Relaxed structures: Pb3CdS4

In Pb3CdS4, every Pb atom was replaced by Mg, Sn or Hg. Each began in the structure of Pb3CdS4, and the atoms and the lattice relaxed within its symmetry.

Pb3CdS4 (P-43m), unstable to distortion according to a learned potential, relaxed in r2SCAN (VASP):
{"group": "P-43m", "cell": {"a": 6.419}, "sites": [["Cd", "1a", 0, 0, 0], ["Pb", "3c", 0, 0.5, 0.5], ["S", "4e", 0.2322, 0.2322, 0.2322]]}

Pb3CdS4 (P-43m), unstable to distortion according to a learned potential, relaxed in PBEsol (VASP):
{"group": "P-43m", "cell": {"a": 6.362}, "sites": [["Cd", "1a", 0, 0, 0], ["Pb", "3c", 0, 0.5, 0.5], ["S", "4e", 0.2322, 0.2322, 0.2322]]}

Pb3CdS4 (P-43m), unstable to distortion according to a learned potential, relaxed in LDA (GPAW):
{"group": "P-43m", "cell": {"a": 6.282}, "sites": [["Cd", "1a", 0, 0, 0], ["Pb", "3c", 0, 0.5, 0.5], ["S", "4e", 0.2313, 0.2313, 0.2313]]}

Pb3CdS4 (P-43m), unstable to distortion according to a learned potential, relaxed in r2SCAN+rVV10 (VASP):
{"group": "P-43m", "cell": {"a": 6.389}, "sites": [["Cd", "1a", 0, 0, 0], ["Pb", "3c", 0, 0.5, 0.5], ["S", "4e", 0.2321, 0.2321, 0.2321]]}

Pb3CdS4 (P-43m), unstable to distortion according to a learned potential, relaxed in AM05 (SIESTA):
{"group": "P-43m", "cell": {"a": 6.431}, "sites": [["Cd", "1a", 0, 0, 0], ["Pb", "3c", 0, 0.5, 0.5], ["S", "4e", 0.2317, 0.2317, 0.2317]]}

Mg3CdS4 (P-43m), relaxed in r2SCAN (VASP):
{"group": "P-43m", "cell": {"a": 5.708}, "sites": [["Cd", "1a", 0, 0, 0], ["Mg", "3c", 0, 0.5, 0.5], ["S", "4e", 0.2572, 0.2572, 0.2572]]}

Mg3CdS4 (P-43m), relaxed in AM05 (SIESTA):
{"group": "P-43m", "cell": {"a": 5.746}, "sites": [["Cd", "1a", 0, 0, 0], ["Mg", "3c", 0, 0.5, 0.5], ["S", "4e", 0.2552, 0.2552, 0.2552]]}

Sn3CdS4 (P-43m), unstable to distortion according to a learned potential, relaxed in PBEsol (VASP):
{"group": "P-43m", "cell": {"a": 6.282}, "sites": [["Cd", "1a", 0, 0, 0], ["S", "4e", 0.2354, 0.2354, 0.2354], ["Sn", "3c", 0, 0.5, 0.5]]}

Sn3CdS4 (P-43m), unstable to distortion according to a learned potential, relaxed in LDA (GPAW):
{"group": "P-43m", "cell": {"a": 6.201}, "sites": [["Cd", "1a", 0, 0, 0], ["S", "4e", 0.2346, 0.2346, 0.2346], ["Sn", "3c", 0, 0.5, 0.5]]}

Sn3CdS4 (P-43m), unstable to distortion according to a learned potential, relaxed in r2SCAN+rVV10 (VASP):
{"group": "P-43m", "cell": {"a": 6.307}, "sites": [["Cd", "1a", 0, 0, 0], ["S", "4e", 0.2353, 0.2353, 0.2353], ["Sn", "3c", 0, 0.5, 0.5]]}

Sn3CdS4 (P-43m), unstable to distortion according to a learned potential, relaxed in AM05 (SIESTA):
{"group": "P-43m", "cell": {"a": 6.351}, "sites": [["Cd", "1a", 0, 0, 0], ["S", "4e", 0.2348, 0.2348, 0.2348], ["Sn", "3c", 0, 0.5, 0.5]]}

Hg3CdS4 (P-43m), relaxed in AM05 (SIESTA):
{"group": "P-43m", "cell": {"a": 5.908}, "sites": [["Cd", "1a", 0, 0, 0], ["Hg", "3c", 0, 0.5, 0.5], ["S", "4e", 0.2487, 0.2487, 0.2487]]}

Hg3CdS4 (P-43m), held on the lattice of Pb3CdS4, relaxed in r2SCAN (VASP):
{"group": "P-43m", "cell": {"a": 6.419}, "sites": [["Cd", "1a", 0, 0, 0], ["Hg", "3c", 0, 0.5, 0.5], ["S", "4e", 0.2478, 0.2478, 0.2478]]}

Hg3CdS4 (P-43m), held on the lattice of Pb3CdS4, relaxed in PBEsol (VASP):
{"group": "P-43m", "cell": {"a": 6.362}, "sites": [["Cd", "1a", 0, 0, 0], ["Hg", "3c", 0, 0.5, 0.5], ["S", "4e", 0.2484, 0.2484, 0.2484]]}

Hg3CdS4 (P-43m), held on the lattice of Pb3CdS4, relaxed in AM05 (SIESTA):
{"group": "P-43m", "cell": {"a": 6.431}, "sites": [["Cd", "1a", 0, 0, 0], ["Hg", "3c", 0, 0.5, 0.5], ["S", "4e", 0.2502, 0.2502, 0.2502]]}
